Relaxed structures from a DFT study of Si on F's site in MgF2 (P42/mnm)

They can include metastable forms and reference structures, such as a clean host or a free molecule. Learned potentials proposed many of the starting structures, and made any amorphous part.

A periodic cell (F127Mg64Si, charge +3), relaxed in r2SCAN:
192
Lattice="-9.2388 -9.2388 0 9.2388 -9.2388 0 0 -9.2388 12.1788" pbc="T T T"
F -1.348 -15.245 0.021
F 1.413 -12.476 0.011
F 7.765 -10.666 0.018
F 6.105 -7.854 0.032
F -5.858 -6.05 0.034
F 3.209 -6.003 0.001
F -3.469 -7.672 0.184
Si 1.047 -16.586 1.225
F -0.601 -17.273 1.501
Mg -2.413 -16.049 1.523
F -3.737 -14.697 1.516
F -0.878 -12.973 1.521
F -5.557 -12.943 1.512
F 3.704 -12.933 1.513
Mg -6.95 -11.59 1.514
Mg -2.291 -11.564 1.519
Mg 6.86 -11.577 1.521
Mg 2.309 -11.504 1.517
F -3.678 -10.163 1.515
F 5.505 -10.151 1.512
F -8.37 -10.077 1.504
F 0.906 -10.139 1.513
F -5.624 -8.579 1.515
F -0.938 -8.364 1.514
F 3.719 -8.303 1.514
Mg -4.902 -6.876 1.515
Mg -2.104 -6.866 1.516
Mg 2.295 -6.913 1.513
F 0.865 -5.511 1.514
F -3.675 -5.417 1.513
F -0.97 -3.727 1.513
F 0.802 -14.963 1.556
F 1.348 -17.011 2.842
F -3.469 -7.675 2.833
F -3.14 -17.101 3.001
F 3.372 -15.29 2.978
F -1.389 -15.229 3.022
Mg -4.648 -13.831 3.047
F 1.406 -12.479 3.016
F -7.913 -12.392 3.035
F -3.224 -12.438 3.045
F -6.054 -10.698 3.045
F -1.386 -10.66 3.039
F 3.223 -10.647 3.047
F 7.793 -10.634 2.996
Mg 0.005 -9.241 3.041
Mg 4.613 -9.222 3.037
F 1.368 -7.813 3.031
F 3.207 -5.997 3.022
Mg -0.066 -13.762 3.129
Mg 4.591 -13.678 3.119
F 6.004 -12.403 3.07
Mg -4.624 -9.406 3.074
F -1.417 -6.007 3.078
Mg -0.011 -4.593 3.052
Mg -0.03 -18.652 3.16
F -0.854 -17.553 4.521
F 3.68 -17.581 4.485
F -3.699 -14.763 4.53
F 0.947 -14.761 4.503
F 5.51 -14.712 4.548
F -0.998 -8.325 4.509
F 3.717 -8.299 4.539
Mg 2.306 -6.904 4.546
F 0.963 -19.362 4.606
Mg -2.308 -16.165 4.564
Mg 2.405 -16.081 4.589
F -5.542 -12.947 4.557
F -0.924 -12.929 4.622
F 3.657 -12.926 4.617
F 8.307 -12.917 4.557
Mg -6.935 -11.584 4.599
Mg -2.308 -11.532 4.585
Mg 2.282 -11.508 4.579
Mg 6.916 -11.517 4.601
F -3.678 -10.111 4.582
F 0.89 -10.127 4.554
F 5.538 -10.117 4.554
Mg -2.34 -6.876 4.596
F 0.906 -5.491 4.554
F 1.421 -17.03 6.035
Mg -0.011 -23.078 6.083
F 1.376 -21.675 6.101
F -1.38 -19.835 6.075
Mg -4.628 -18.454 6.074
Mg 4.604 -18.461 6.105
Mg 0.018 -18.431 6.133
F -3.211 -17.066 6.068
F 5.976 -17.035 6.066
F -1.372 -15.267 6.061
F -6.012 -15.246 6.064
F 3.257 -15.235 6.107
F 7.828 -15.236 6.086
Mg -4.614 -13.85 6.069
Mg 0.007 -13.856 6.116
Mg 4.63 -13.819 6.132
F -3.235 -12.431 6.079
F 1.383 -12.445 6.078
F 6.01 -12.422 6.092
F -6.013 -10.626 6.073
F -1.398 -10.608 6.083
F 3.217 -10.616 6.078
Mg -0.019 -9.203 6.059
F 1.376 -7.809 6.055
F -0.924 -22.177 7.601
Mg -2.306 -20.757 7.61
Mg 2.307 -20.762 7.61
F -3.702 -19.354 7.594
F 0.922 -19.345 7.625
F -5.547 -17.555 7.603
F 3.695 -17.55 7.606
F -0.916 -17.533 7.62
Mg -6.929 -16.152 7.567
Mg 2.308 -16.153 7.628
Mg 6.927 -16.151 7.613
Mg -2.317 -16.149 7.594
F -8.322 -14.761 7.598
F 0.912 -14.765 7.608
F -3.69 -14.743 7.58
F 5.552 -14.749 7.621
F -5.538 -12.927 7.577
F -0.926 -12.939 7.61
F 3.703 -12.937 7.63
Mg -2.302 -11.517 7.594
Mg 2.31 -11.531 7.593
F -3.7 -10.115 7.609
F 0.927 -10.107 7.577
F -0.909 -8.296 7.591
Mg 0.013 -23.094 9.091
F -3.229 -21.674 9.129
F 1.391 -21.689 9.133
F -1.398 -19.85 9.125
F 3.218 -19.852 9.126
Mg -4.632 -18.468 9.1
Mg 4.613 -18.452 9.128
Mg -0.021 -18.442 9.144
F 1.376 -17.051 9.147
F 6.044 -17.075 9.142
F -3.272 -17.034 9.143
F 3.234 -15.255 9.138
F -5.977 -15.227 9.082
F -1.413 -15.243 9.126
Mg 4.635 -13.86 9.134
Mg -4.604 -13.814 9.067
Mg -0.011 -13.846 9.121
F -3.226 -12.425 9.105
F 1.384 -12.447 9.105
F -1.376 -10.597 9.144
F 3.238 -10.64 9.13
Mg 0.031 -9.195 9.069
F -7.811 -17.024 9.169
F 7.884 -15.277 9.151
F -0.922 -22.171 10.584
F 3.661 -22.164 10.585
Mg -2.308 -20.77 10.623
Mg 2.291 -20.74 10.627
F -3.676 -19.346 10.631
Mg 6.946 -16.173 10.646
Mg -6.81 -16.071 10.592
Mg -2.347 -16.12 10.617
F 3.709 -12.963 10.646
F -0.934 -12.921 10.646
Mg 2.323 -11.603 10.604
Mg -2.34 -11.534 10.601
F 0.986 -10.137 10.579
F 0.952 -24.013 10.738
F 0.892 -19.369 10.651
F 5.533 -19.358 10.652
F -5.571 -17.588 10.726
F -1.004 -17.57 10.699
F 8.42 -17.562 10.715
F 3.718 -17.54 10.663
Mg 2.304 -16.147 10.655
F 5.561 -14.765 10.679
F -3.729 -14.707 10.654
F 0.907 -14.735 10.65
Mg -0.037 -9.515 12.026
Mg -0.069 -22.967 12.09
Mg 4.594 -22.913 12.087
F 5.999 -21.644 12.143
Mg -4.625 -18.647 12.139
F -1.415 -15.251 12.13
F -3.217 -21.68 12.165
F -6.051 -19.943 12.159
F -1.377 -19.91 12.174
F 3.223 -19.881 12.163
Mg 0.006 -18.481 12.165
Mg 4.613 -18.457 12.17
F 1.37 -17.056 12.175
Mg -0.011 -13.836 12.153
Mg 4.598 -13.839 12.162
F 1.323 -12.388 12.166

A periodic cell (F51Mg26Si, atomic moments summing to 0.5 μB), relaxed in r2SCAN:
78
Lattice="9.2388 0 -3.0447 0 4.6194 -9.1341 4.6194 9.2388 0" pbc="T T T"
F 8.272 10.016 -10.75
F 10.148 12.94 -10.71
Mg 6.828 6.939 -10.64
F 10.101 8.303 -10.635
Mg 11.493 11.484 -10.636
F 8.219 5.551 -10.528
Si 2.076 4.898 -9.413
Mg 4.651 4.517 -9.156
F 6.009 10.676 -9.175
Mg 9.192 4.599 -9.092
F 5.99 5.998 -9.086
F 10.637 6 -9.127
F 7.77 7.848 -9.135
F 3.167 7.914 -9.113
Mg 4.619 9.276 -9.13
Mg 9.145 9.274 -9.118
F 10.644 10.563 -9.118
F 8.329 11.855 -9.056
F 12.341 12.476 -9.116
F 5.547 3.753 -7.554
F 8.309 5.536 -7.59
F 3.71 5.622 -7.584
Mg 6.909 6.934 -7.595
Mg 11.529 6.948 -7.607
Mg 2.301 7.028 -7.55
F 5.51 8.342 -7.614
F 10.12 8.315 -7.625
F 3.703 10.157 -7.606
F 12.943 10.177 -7.618
Mg 6.924 11.524 -7.628
Mg 11.508 11.54 -7.609
F 8.201 9.986 -7.514
F 5.266 12.738 -7.506
F 7.827 3.213 -6.099
F 3.19 3.268 -6.139
Mg 9.21 4.614 -6.095
Mg 4.609 4.656 -6.081
F 6 6.047 -6.061
F 10.618 6.001 -6.114
F 7.84 7.795 -6.054
F 3.206 7.89 -6.053
Mg 9.225 9.2 -6.087
Mg 4.625 9.257 -6.085
F 6.027 10.619 -6.078
F 10.609 10.631 -6.102
Mg 2.312 2.328 -4.62
Mg 6.911 2.335 -4.601
F 0.867 3.689 -4.564
F 5.532 3.743 -4.56
F 10.16 3.703 -4.6
F 8.305 5.501 -4.558
F 3.732 5.605 -4.58
Mg 11.485 6.875 -4.587
F 5.525 8.348 -4.552
F 10.124 8.29 -4.59
F 12.911 10.149 -4.608
F 8.358 10.184 -4.593
Mg 6.928 6.94 -4.543
F 3.196 3.383 -3.194
F 6.181 1.303 -3.118
F 1.449 1.422 -3.079
F 7.828 3.168 -3.053
Mg 9.227 4.544 -3.068
Mg 4.64 4.709 -3.063
F 12.325 7.772 -3.061
Mg 4.605 9.29 -3.073
Mg 9.284 9.274 -3.093
F 10.601 5.956 -3.045
F 6.022 6.096 -2.999
F 3.207 7.848 -3.024
F 7.858 7.882 -3.034
Mg 8.83 0.022 -2.938
F 4.086 1.314 -1.775
Mg 2.469 2.48 -1.656
F 5.49 3.746 -1.544
F 3.683 5.536 -1.525
Mg 7.075 6.917 -1.481
F 5.494 8.396 -1.502

A periodic cell (F51Mg26Si, atomic moments summing to 0.5 μB), relaxed in r2SCAN:
78
Lattice="9.2388 0 -3.0447 0 4.6194 -9.1341 4.6194 9.2388 0" pbc="T T T"
F 8.296 9.989 -10.736
F 10.166 12.932 -10.68
Mg 6.823 6.942 -10.591
F 10.124 8.276 -10.625
Mg 11.52 11.488 -10.623
F 8.205 5.558 -10.417
Si 1.872 4.861 -9.413
Mg 4.58 4.547 -9.157
F 6.026 10.644 -9.165
Mg 9.233 4.569 -9.059
F 5.965 6.009 -9.058
F 10.653 5.99 -9.109
F 7.775 7.849 -9.107
F 3.18 7.872 -9.105
Mg 9.174 9.249 -9.107
Mg 4.63 9.253 -9.117
F 10.653 10.556 -9.117
F 8.31 11.882 -9.072
F 12.374 12.455 -9.104
F 5.544 3.75 -7.574
F 8.336 5.524 -7.568
Mg 6.923 6.91 -7.576
Mg 11.548 6.929 -7.592
F 5.518 8.319 -7.602
F 10.141 8.298 -7.61
F 3.717 10.143 -7.602
F 12.955 10.173 -7.628
Mg 6.945 11.506 -7.611
Mg 11.51 11.541 -7.611
F 3.709 5.6 -7.547
Mg 2.33 7.004 -7.529
F 8.24 9.989 -7.518
F 5.36 12.697 -7.394
F 3.237 3.23 -6.112
F 7.822 3.227 -6.101
Mg 4.627 4.635 -6.076
Mg 9.237 4.599 -6.077
F 10.647 5.983 -6.09
Mg 4.641 9.245 -6.083
Mg 9.241 9.189 -6.08
F 6.075 10.567 -6.053
F 10.604 10.637 -6.103
F 6.03 6.015 -6.044
F 7.858 7.785 -6.042
F 3.218 7.881 -6.036
F 12.894 10.162 -4.713
Mg 2.345 2.306 -4.607
Mg 6.906 2.343 -4.615
F 10.179 3.668 -4.583
F 3.744 5.581 -4.571
Mg 11.523 6.869 -4.571
F 5.542 8.314 -4.565
F 10.159 8.276 -4.59
F 8.405 10.168 -4.564
F 0.9 3.665 -4.525
F 5.538 3.723 -4.534
F 8.332 5.477 -4.538
Mg 6.952 6.916 -4.534
F 3.219 3.348 -3.161
F 6.285 1.226 -3.091
F 1.477 1.391 -3.079
Mg 9.258 4.523 -3.054
Mg 4.637 4.697 -3.051
Mg 9.318 9.228 -3.082
Mg 4.628 9.267 -3.109
Mg 8.644 0.222 -2.958
F 7.858 3.116 -3.038
F 10.634 5.95 -3.032
F 6.044 6.057 -3
F 3.236 7.826 -3.02
F 7.891 7.846 -3.026
F 12.364 7.805 -3.046
F 4.107 1.25 -1.753
Mg 2.482 2.42 -1.639
F 5.563 8.362 -1.6
F 5.493 3.726 -1.542
F 3.705 5.525 -1.505
Mg 7.079 6.878 -1.483

A periodic cell (F127Mg64Si, charge +2, atomic moments summing to 0.5 μB), relaxed in r2SCAN:
192
Lattice="-9.2388 -9.2388 0 9.2388 -9.2388 0 0 -9.2388 12.1788" pbc="T T T"
F -1.496 -15.258 0.003
F -6.029 -10.631 0.029
F 7.808 -10.642 0.009
Mg -0.02 -9.244 -0.001
F 1.401 -7.88 0.003
F 6.038 -7.899 0.011
F -3.255 -7.843 0.006
F 3.214 -6.037 0.008
Mg 0.003 -4.638 0.001
Mg 4.617 -4.643 0.001
F 1.404 -3.235 0.001
Mg -0.049 -0.103 0.014
F 1.542 -12.722 0.175
Si 1.998 -17.04 1.232
Mg 2.388 -14.321 1.448
F -0.873 -17.573 1.547
Mg -2.354 -16.2 1.534
F -3.728 -14.794 1.524
F 0.578 -14.776 1.546
F -5.508 -12.953 1.524
F 3.764 -12.966 1.515
F -0.955 -12.866 1.529
Mg -6.931 -11.62 1.536
Mg 6.942 -11.558 1.532
Mg -2.362 -11.516 1.529
Mg 2.331 -11.409 1.534
F 0.854 -10.194 1.526
F 5.493 -10.205 1.527
F -3.748 -10.121 1.533
F -5.652 -8.431 1.527
F 3.696 -8.376 1.525
F -0.919 -8.337 1.525
Mg -2.3 -6.943 1.523
Mg 2.306 -6.948 1.519
F 0.895 -5.556 1.524
F -3.726 -5.537 1.51
F -0.9 -3.715 1.529
F -8.407 -10.269 1.581
F 1.505 -17.25 2.893
F 1.526 -12.682 2.896
F -3.209 -17.135 3.05
Mg -4.621 -13.877 3.047
F 6.06 -12.473 3.047
F -6.038 -10.624 3.037
F 1.403 -7.877 3.037
F -3.254 -7.842 3.034
F 3.215 -6.033 3.031
Mg -0.097 -18.585 3.089
F -1.498 -15.255 3.064
F 3.188 -15.073 3.074
Mg 4.778 -13.87 3.129
Mg -0.188 -13.827 3.092
F -7.828 -12.494 3.064
F -3.217 -12.459 3.059
F 3.203 -10.661 3.073
F 7.775 -10.658 3.065
F -1.445 -10.617 3.054
Mg -4.579 -9.299 3.119
Mg 4.618 -9.258 3.058
Mg -0.019 -9.242 3.057
F -1.433 -6.024 3.051
Mg -0.001 -4.643 3.051
F 3.71 -17.532 4.537
F 0.858 -14.813 4.502
F 0.894 -10.235 4.535
Mg 2.315 -6.938 4.549
F 0.901 -19.397 4.565
F -0.878 -17.554 4.552
Mg -2.344 -16.199 4.587
Mg 2.348 -16.107 4.59
F -3.724 -14.792 4.563
F 5.548 -14.81 4.627
F 8.33 -12.954 4.568
F -5.514 -12.936 4.553
F -0.893 -12.903 4.612
F 3.773 -12.943 4.576
Mg -6.932 -11.567 4.576
Mg 2.333 -11.594 4.593
Mg 6.924 -11.566 4.605
Mg -2.319 -11.538 4.595
F -3.716 -10.157 4.616
F 5.509 -10.187 4.573
F -0.897 -8.345 4.577
F 3.713 -8.343 4.564
Mg -2.288 -6.96 4.592
F 0.9 -5.555 4.565
F -1.4 -19.867 6.09
F 3.202 -19.856 6.077
Mg 0.011 -18.477 6.108
Mg 4.61 -18.473 6.122
F -3.216 -17.114 6.098
F 1.423 -17.076 6.055
F -1.4 -15.275 6.077
F -6.021 -15.25 6.063
F 3.213 -15.233 6.106
Mg -4.611 -13.857 6.069
Mg 0.001 -13.889 6.112
Mg 4.636 -13.863 6.142
F -7.834 -12.473 6.093
F -3.199 -12.466 6.097
F 1.428 -12.517 6.078
F 6.033 -12.479 6.108
F 3.205 -10.654 6.098
F -1.392 -10.625 6.097
Mg 0.023 -9.259 6.093
Mg 4.609 -9.258 6.09
F -3.211 -7.862 6.101
F 1.415 -7.865 6.065
F -1.391 -6.033 6.102
Mg 0.001 -4.63 6.087
F -0.897 -22.186 7.615
Mg -2.306 -20.788 7.619
Mg 2.314 -20.797 7.603
F -3.726 -19.405 7.612
F 0.913 -19.407 7.618
F -5.538 -17.563 7.606
F -0.891 -17.573 7.621
F 3.713 -17.561 7.623
Mg -6.926 -16.165 7.561
Mg -2.303 -16.185 7.61
Mg 2.308 -16.181 7.632
Mg 6.943 -16.183 7.623
F -8.333 -14.788 7.614
F -3.691 -14.776 7.578
F 0.908 -14.797 7.617
F 5.534 -14.792 7.64
F -5.501 -12.92 7.581
F -0.885 -12.946 7.616
F 3.719 -12.949 7.639
Mg 2.311 -11.567 7.627
Mg -2.279 -11.535 7.61
F -3.709 -10.16 7.622
F 0.929 -10.155 7.621
F -0.869 -8.317 7.622
Mg -0.004 -23.116 9.119
F -3.212 -21.715 9.136
F -1.404 -19.874 9.133
F 3.206 -19.873 9.125
Mg -4.641 -18.473 9.108
Mg 0.015 -18.506 9.142
Mg 4.622 -18.489 9.139
F -3.231 -17.093 9.136
F 6.045 -17.118 9.141
F -1.385 -15.278 9.124
F 3.213 -15.266 9.147
F -5.992 -15.192 9.055
Mg 0.007 -13.873 9.142
Mg -4.565 -13.822 9.067
F -3.169 -12.453 9.123
F 1.404 -12.47 9.146
F -1.369 -10.604 9.144
Mg 0.04 -9.216 9.139
F 1.438 -21.756 9.159
F 1.412 -17.116 9.15
F -7.794 -17.042 9.159
F 7.844 -15.27 9.162
Mg 4.62 -13.874 9.153
F 3.203 -10.623 9.156
F -0.892 -22.143 10.629
F 3.818 -22.126 10.625
Mg -2.327 -20.781 10.635
Mg 2.352 -20.813 10.629
F -3.726 -19.395 10.611
Mg -2.282 -16.197 10.635
Mg -6.842 -16.032 10.552
F -3.656 -14.782 10.572
Mg -2.276 -11.532 10.627
F 0.865 -24.049 10.737
F 0.892 -19.481 10.702
F 5.524 -19.415 10.66
F -0.901 -17.591 10.657
F 3.717 -17.585 10.666
F -5.56 -17.522 10.722
F 8.406 -17.537 10.715
Mg 2.312 -16.184 10.665
Mg 6.909 -16.204 10.655
F 0.903 -14.793 10.666
F 5.519 -14.797 10.665
F -0.894 -12.944 10.662
F 3.72 -12.947 10.673
Mg 2.313 -11.569 10.662
F 0.935 -10.131 10.689
F 3.267 -24.231 12.009
Mg -4.564 -18.549 12.122
Mg -4.403 -13.829 12.069
Mg -0.204 -23.07 12.156
F -3.22 -21.697 12.172
F -1.453 -19.855 12.176
F 3.199 -19.902 12.165
Mg 4.622 -18.495 12.175
F -1.431 -15.259 12.175
F -3.144 -12.442 12.173

A periodic cell (F51Mg26Si, charge +3), relaxed in HSE06:
78
Lattice="9.2388 0 -3.0447 0 4.6194 -9.1341 4.6194 9.2388 0" pbc="T T T"
F 10.36 13.126 -10.799
F 8.209 5.522 -10.707
F 10.198 8.293 -10.697
Mg 7.006 7.149 -10.599
F 8.392 10.11 -10.61
Mg 11.589 11.387 -10.636
Mg 4.859 4.779 -9.159
F 10.639 6.027 -9.211
F 12.504 12.454 -9.219
F 7.618 12.754 -9.163
Si 1.638 4.653 -9.141
Mg 9.175 4.705 -9.131
F 6.094 6.189 -9.14
F 3.219 7.772 -9.136
F 7.945 7.878 -9.082
Mg 4.642 9.206 -9.112
Mg 9.366 9.191 -9.114
F 6.076 10.649 -9.115
F 10.631 10.675 -9.133
F 5.64 13.012 -7.848
F 5.532 3.736 -7.688
F 3.715 5.534 -7.68
F 8.322 5.565 -7.615
Mg 7.006 7.01 -7.554
F 10.246 8.342 -7.565
F 5.604 8.383 -7.584
F 3.706 10.022 -7.585
F 8.426 10.131 -7.627
F 12.935 10.162 -7.611
Mg 11.577 11.581 -7.641
Mg 2.428 7.036 -7.52
Mg 6.978 11.328 -7.522
F 3.19 3.212 -6.167
F 7.87 3.259 -6.151
Mg 4.611 4.638 -6.122
Mg 9.231 4.652 -6.107
F 10.61 6.041 -6.083
F 6.004 6.071 -6.117
Mg 9.338 9.264 -6.074
F 5.97 10.663 -6.059
F 10.655 10.713 -6.085
F 3.283 7.82 -6.005
F 7.941 7.858 -6.01
Mg 4.655 9.209 -6.032
Mg 2.272 2.345 -4.579
Mg 6.938 2.497 -4.647
F 10.158 3.703 -4.572
F 0.906 3.757 -4.614
F 5.523 3.775 -4.607
F 3.669 5.496 -4.596
F 8.313 5.525 -4.552
Mg 11.561 6.77 -4.575
Mg 6.911 6.931 -4.586
F 8.306 10.147 -4.606
Mg 2.333 6.904 -4.534
F 5.56 8.376 -4.475
F 12.818 10.143 -4.527
F 10.386 8.493 -4.362
F 3.266 3.19 -3.109
F 7.857 3.246 -3.065
Mg 4.598 4.626 -3.086
Mg 9.259 4.614 -3.062
F 5.957 6.037 -3.079
Mg 9.037 9.279 -3.063
Mg 11.905 9.314 -3.051
F 1.406 1.393 -2.967
F 6.001 1.496 -3.033
F 10.603 6.016 -3.031
F 12.553 7.591 -3.033
F 3.278 7.789 -2.952
F 7.816 7.793 -2.957
Mg 4.534 9.307 -3.037
Mg 2.373 2.44 -1.592
Mg 6.932 6.683 -1.598
F 3.714 0.919 -1.482
F 5.574 3.801 -1.534
F 3.686 5.411 -1.513
F 5.619 8.38 -1.29

A periodic cell (F51Mg26Si, charge +2, net moment 1 μB), relaxed in HSE06:
78
Lattice="9.2388 0 -3.0447 0 4.6194 -9.1341 4.6194 9.2388 0" pbc="T T T"
F 10.389 13.099 -10.813
F 10.205 8.27 -10.678
Mg 6.92 7.112 -10.554
F 8.349 10.03 -10.639
Mg 11.55 11.39 -10.64
F 8.084 5.509 -10.522
F 10.632 6.037 -9.187
F 7.962 12.431 -9.178
F 12.533 12.399 -9.212
Mg 4.712 4.665 -9.143
Mg 9.195 4.663 -9.103
Si 0.971 4.981 -9.145
F 5.973 6.148 -9.107
F 3.242 7.789 -9.138
F 7.903 7.844 -9.065
Mg 4.65 9.244 -9.111
Mg 9.319 9.181 -9.115
F 6.038 10.685 -9.121
F 10.61 10.657 -9.131
F 1.126 3.867 -7.818
F 5.598 3.771 -7.645
F 3.715 5.518 -7.631
F 8.313 5.527 -7.595
Mg 6.963 6.957 -7.554
F 10.24 8.345 -7.569
F 5.594 8.372 -7.593
F 3.686 10.032 -7.59
F 8.379 10.081 -7.614
F 12.948 10.151 -7.629
Mg 7.072 11.476 -7.625
Mg 11.569 11.566 -7.646
Mg 2.458 7.009 -7.533
F 7.875 3.237 -6.151
F 3.26 3.213 -6.123
Mg 4.632 4.647 -6.111
Mg 9.242 4.623 -6.092
F 10.604 6.032 -6.097
F 6.007 6.071 -6.071
Mg 4.687 9.247 -6.066
Mg 9.306 9.25 -6.079
F 6.011 10.716 -6.141
F 10.578 10.75 -6.114
F 3.299 7.833 -6.013
F 7.944 7.814 -6.016
Mg 6.9 2.489 -4.665
F 12.695 10.126 -4.709
Mg 2.302 2.329 -4.602
F 0.926 3.743 -4.598
F 10.177 3.672 -4.567
F 5.552 3.819 -4.566
F 3.685 5.52 -4.585
Mg 11.531 6.779 -4.582
Mg 6.937 6.916 -4.552
F 8.314 10.128 -4.588
F 8.301 5.463 -4.542
Mg 2.333 6.916 -4.548
F 5.596 8.388 -4.514
F 10.384 8.473 -4.412
F 3.284 3.206 -3.118
Mg 4.612 4.68 -3.064
Mg 4.573 9.27 -3.072
Mg 9.104 9.26 -3.058
F 1.405 1.41 -2.999
F 6.027 1.456 -3.05
F 7.864 3.147 -3.046
Mg 9.248 4.557 -3.049
F 10.578 5.988 -3.04
F 5.984 6.101 -2.995
F 12.528 7.567 -3.045
F 3.301 7.758 -2.973
F 7.89 7.777 -3.008
Mg 12.04 9.354 -3.043
Mg 2.423 2.405 -1.593
F 3.73 0.91 -1.52
F 5.544 3.796 -1.536
F 3.658 5.418 -1.511
Mg 7.036 6.816 -1.509
F 5.731 8.477 -1.337

A periodic cell (F51Mg26Si, charge +1), relaxed in HSE06:
78
Lattice="9.2388 0 -3.0447 0 4.6194 -9.1341 4.6194 9.2388 0" pbc="T T T"
F 10.183 8.252 -10.678
F 8.332 10.03 -10.654
F 10.243 12.99 -10.69
Mg 11.506 11.437 -10.646
Mg 6.856 7.09 -10.538
F 7.992 5.525 -10.35
F 10.633 6.055 -9.172
F 7.988 12.407 -9.155
F 12.541 12.385 -9.197
Mg 9.229 4.646 -9.113
Mg 4.672 4.667 -9.138
Si 1.022 5.048 -9.145
F 5.902 6.185 -9.071
F 3.282 7.86 -9.133
F 7.855 7.868 -9.071
Mg 9.297 9.178 -9.123
Mg 4.651 9.295 -9.106
F 10.623 10.62 -9.129
F 6.037 10.711 -9.121
F 1.241 3.917 -7.726
Mg 11.57 11.556 -7.653
F 5.611 3.773 -7.648
F 3.779 5.532 -7.57
F 8.327 5.531 -7.588
Mg 6.946 6.948 -7.559
Mg 2.46 6.969 -7.589
F 10.213 8.339 -7.578
F 5.588 8.398 -7.586
F 3.697 10.108 -7.596
F 8.345 10.087 -7.629
F 12.956 10.146 -7.625
Mg 7.058 11.521 -7.611
F 10.505 10.781 -6.151
F 3.306 3.189 -6.082
F 7.838 3.259 -6.149
Mg 4.66 4.628 -6.093
Mg 9.252 4.604 -6.096
F 6.033 6.048 -6.054
F 10.629 5.999 -6.116
F 3.277 7.856 -6.054
Mg 4.669 9.27 -6.074
Mg 9.261 9.254 -6.092
F 6.029 10.714 -6.12
F 7.898 7.823 -6.042
F 12.62 10.135 -4.881
Mg 6.856 2.455 -4.686
Mg 2.326 2.323 -4.571
F 10.165 3.645 -4.564
F 0.935 3.728 -4.593
F 3.698 5.535 -4.595
Mg 11.49 6.826 -4.591
Mg 2.335 6.932 -4.57
F 10.227 8.368 -4.561
F 8.336 10.134 -4.551
F 5.541 3.804 -4.519
F 8.307 5.451 -4.547
Mg 6.952 6.92 -4.549
F 5.597 8.378 -4.541
F 6.133 1.325 -3.064
F 3.258 3.247 -3.076
Mg 9.238 4.528 -3.051
F 12.351 7.674 -3.053
Mg 4.621 9.248 -3.062
Mg 9.211 9.196 -3.066
Mg 7.833 0.299 -3.044
F 1.412 1.424 -3.013
F 7.84 3.106 -3.045
Mg 4.584 4.716 -3.046
F 10.569 5.955 -3.048
F 5.992 6.107 -2.997
F 3.308 7.75 -3.004
F 7.919 7.762 -3.032
F 3.835 0.949 -1.588
Mg 2.445 2.352 -1.539
F 5.53 3.815 -1.544
F 3.673 5.501 -1.495
Mg 7.04 6.863 -1.505
F 5.849 8.519 -1.423

A periodic cell (F51Mg26Si, net moment 1 μB), relaxed in HSE06:
78
Lattice="9.2388 0 -3.0447 0 4.6194 -9.1341 4.6194 9.2388 0" pbc="T T T"
F 10.204 12.958 -10.656
F 10.207 8.386 -10.623
F 8.32 10.076 -10.645
Mg 11.502 11.452 -10.631
Mg 6.847 7.043 -10.545
F 7.898 5.433 -10.33
F 7.929 12.434 -9.176
F 12.56 12.37 -9.175
Mg 4.623 4.68 -9.13
Mg 9.252 4.664 -9.13
F 10.623 6.095 -9.056
F 3.29 7.902 -9.138
F 7.853 7.858 -9.088
Mg 9.259 9.226 -9.11
Mg 4.658 9.295 -9.107
F 10.618 10.645 -9.104
F 6.05 10.673 -9.096
Si 1.112 5.341 -8.973
F 5.884 6.185 -9.048
F 5.591 3.766 -7.653
F 1.243 3.953 -7.611
F 8.327 5.524 -7.586
Mg 6.945 6.942 -7.562
Mg 2.436 7.035 -7.555
F 5.586 8.393 -7.578
F 10.18 8.359 -7.582
F 3.699 10.12 -7.594
F 8.324 10.119 -7.612
F 12.974 10.153 -7.612
Mg 7.026 11.565 -7.625
Mg 11.584 11.561 -7.643
F 3.793 5.571 -7.532
F 10.518 10.771 -6.156
F 3.311 3.192 -6.08
F 7.829 3.274 -6.138
Mg 4.66 4.633 -6.087
Mg 9.271 4.591 -6.096
F 6.063 6.017 -6.056
F 10.642 5.979 -6.098
F 7.9 7.827 -6.058
Mg 4.673 9.285 -6.068
Mg 9.259 9.262 -6.091
F 6.036 10.719 -6.122
F 3.277 7.886 -6.027
F 12.641 10.148 -4.893
Mg 6.866 2.438 -4.678
Mg 2.335 2.324 -4.573
F 0.938 3.723 -4.589
F 8.358 5.466 -4.569
F 3.722 5.552 -4.579
Mg 11.52 6.841 -4.596
Mg 6.967 6.912 -4.554
F 10.214 8.35 -4.575
F 5.602 8.35 -4.601
F 10.155 3.616 -4.546
F 5.498 3.735 -4.539
Mg 2.328 6.951 -4.55
F 8.361 10.143 -4.548
Mg 7.964 0.298 -3.075
F 6.184 1.285 -3.085
F 1.442 1.414 -3.06
F 3.245 3.258 -3.069
F 6.114 5.912 -3.094
F 10.589 5.966 -3.057
F 7.935 7.758 -3.056
Mg 9.241 9.175 -3.064
F 7.821 3.139 -3.033
Mg 9.239 4.551 -3.037
Mg 4.599 4.688 -3.048
F 12.341 7.694 -3.036
F 3.208 7.797 -3.039
Mg 4.665 9.206 -3.043
F 5.546 8.084 -1.812
F 3.905 0.988 -1.618
Mg 2.45 2.31 -1.533
F 5.518 3.774 -1.536
F 3.716 5.53 -1.511
Mg 6.955 6.878 -1.542
